Trigonal La4Zn2Ga from first principles

This crystal was derived from Ca4Zn2Al (R-3m) by replacing Ca by La, then replacing Al by Ga.

How was it computed?
Structure relaxed by r2SCAN in a DFT program. Relaxed separately: the hybrid HSE06, PBEsol and the machine-learned potential PET-MAD-S 1.6.

Computing times, on virtual CPUs of a shared AMD EPYC server
Method | k-points | One run
r2SCAN | 9×9×9 | 2 min on 1 CPU
PBEsol | 9×9×9 | 68 s on 1 CPU
r2SCAN+SOC | 9×9×9 | 3.2 min on 4 CPUs
HSE06 | 7×7×7 | 2.4 min on 8 CPUs
PET-MAD-S 1.6 | n/a | under 1 s on 1 CPU
One run is the wall time to compute the 7-atom cell from scratch, at fixed geometry with those k-points, plus any analysis of its bands, orbitals and charges, which differs between methods.

HSE06 tends to make a metal's bands too wide and its moments too large, so a GGA is often nearer to measurement. The density of states is a broadened average over interpolated bands, and can be 20% or more from the value at the Fermi level itself.

Where are the atoms?
The crystal is trigonal (R-3m). Its primitive cell in extended XYZ format, in Å:
7
Lattice="-2.6279 4.5516 0 2.6279 4.5516 0 2.6279 -1.5172 -8.4643" pbc="T T T"
Ga 0 0 0
La 0 3.034 -5.211
La 2.628 4.552 -3.253
La 2.628 1.517 -7.274
La 0 6.069 -1.19
Zn 0 3.034 -2.053
Zn 2.628 4.552 -6.411

What is known of its stability?
At 0 K, PBEsol finds no imaginary vibration at the zone centre, though PET-MAD-S 1.6 finds it unstable, with imaginary vibration in a supercell of 28 atoms (down to 34i cm⁻¹).

What does the calculation predict?
Property | r2SCAN | HSE06 | PBEsol | PET-MAD-S 1.6
Formation energy (eV/atom) | −0.308 | −0.302 | −0.249 | −0.296
Volume per atom (Å³) | 28.93 | 29.48 | 27.36 | 29.21
Bulk modulus (GPa) | 40 | 38 | 43 | 33
Density of states at E_F (states/eV per atom) | 1.03 | 0.90 | 1.06 | n/a
Shear modulus (GPa) | 15 | 14 | 14 | 8
Debye temperature from elasticity (K) | 169 | 164 | 161 | 124
Highest phonon at Γ (cm⁻¹) | n/a | 127 | 140 | 131

It has no band gap in r2SCAN, and the states at the Fermi level are mainly La d. It has none in HSE06 either.